Relaxed structures: As2Sb2S3Te3

Films of As2Sb2S3Te3 with (010) faces were cut to different thicknesses. Each has the bulk's composition, and bare surfaces. Indices refer to the conventional cell of the ordered crystal (C2/m). The in-plane lattice was held at the bulk's, and all atoms relaxed.

As2Sb2S3Te3 (C2/m), relaxed in PBE:
{"group": "C2/m", "cell": {"a": 20.355, "b": 4.027, "c": 7.044, "beta": 97.3}, "sites": [["As", "4i", 0.0927, 0.5, 0.1896], ["S", "2a", 0, 0, 0], ["S", "4i", 0.1593, 0.5, 0.9275], ["Sb", "4i", 0.0903, 0, 0.7352], ["Te", "2d", 0, 0.5, 0.5], ["Te", "4i", 0.1709, 0, 0.379]]}

The (010) surface of As2Sb2S3Te3 (C2/m), 4.0 Å film, relaxed in PBE:
20
Lattice="7.0436 -0.0553 0 -2.4168 20.2177 0 0 0 14.9906" pbc="T T F"
Te 3.522 -0.028 5.429
As 0.534 1.722 5.859
As 4.092 18.441 5.859
S 5.736 3.109 6.059
S -1.109 17.053 6.059
S 0 0 7.357
Te 1.927 3.329 7.398
Te 2.7 16.833 7.398
Sb 4.301 1.741 7.489
Sb 1.534 8.313 7.502
Sb 3.093 11.85 7.502
Sb 0.325 18.421 7.489
Te 3.908 6.724 7.593
S -1.208 10.109 7.634
Te 0.718 13.438 7.593
S 0.099 6.944 8.932
S 4.528 13.218 8.932
As 5.301 8.332 9.131
As -0.674 11.831 9.131
Te 2.313 10.081 9.562

The (010) surface of As2Sb2S3Te3 (C2/m), 6.0 Å film, relaxed in PBE:
30
Lattice="7.0436 -0.0553 0 -2.4168 20.2177 0 0 0 16.9813" pbc="T T F"
Te 3.522 -0.028 6.314
Sb 1.377 7.98 6.516
Sb 3.25 12.183 6.516
Te 3.598 6.496 6.569
Te 1.029 13.666 6.569
S 6.013 3.088 6.657
S -1.386 17.074 6.657
As 0.75 1.969 6.791
S -1.208 10.109 6.822
As 3.877 18.194 6.791
S 0 0 8.491
Sb 4.49 1.598 8.491
Te 2.198 3.546 8.491
S 0.014 7.016 8.491
As 5.05 8.586 8.491
Te 2.313 10.081 8.491
As -0.423 11.576 8.491
S 4.613 13.146 8.491
Te 2.429 16.617 8.491
Sb 0.137 18.564 8.491
As 0.75 1.969 10.19
S -1.208 10.109 10.16
As 3.877 18.194 10.19
S 6.013 3.088 10.324
S -1.386 17.074 10.324
Te 3.598 6.496 10.413
Te 1.029 13.666 10.413
Sb 1.377 7.98 10.465
Sb 3.25 12.183 10.465
Te 3.522 -0.028 10.668

The (010) surface of As2Sb2S3Te3 (C2/m), 8.0 Å film, relaxed in PBE:
40
Lattice="7.0436 -0.0553 0 -2.4168 20.2177 0 0 0 18.9719" pbc="T T F"
Sb 1.453 8.296 4.66
Sb 3.174 11.866 4.66
Te 3.854 6.75 4.769
S -1.208 10.109 4.838
Te 0.773 13.413 4.769
S 0.05 6.934 6.131
S 4.577 13.228 6.131
As 5.233 8.326 6.338
As -0.606 11.836 6.338
Te 2.313 10.081 6.696
Te 3.522 -0.028 7.527
As 0.59 1.728 7.685
S 5.748 3.065 7.713
S -1.121 17.098 7.713
As 4.037 18.435 7.685
S 0 0 9.164
Te 1.915 3.325 9.317
Te 2.712 16.838 9.317
Sb 4.407 1.885 9.415
Sb 0.22 18.278 9.415
Sb 1.428 8.169 9.557
Sb 3.199 11.993 9.557
Te 3.92 6.729 9.655
Te 0.707 13.434 9.655
S -1.208 10.109 9.808
S 0.087 6.989 11.259
As 5.245 8.326 11.287
As -0.618 11.837 11.287
S 4.539 13.174 11.259
Te 2.313 10.081 11.444
Te 3.522 -0.028 12.276
As 0.602 1.727 12.634
As 4.025 18.435 12.634
S 5.785 3.119 12.841
S -1.159 17.043 12.841
S 0 0 14.134
Te 1.981 3.304 14.203
Te 2.646 16.859 14.203
Sb 4.382 1.757 14.312
Sb 0.244 18.405 14.312
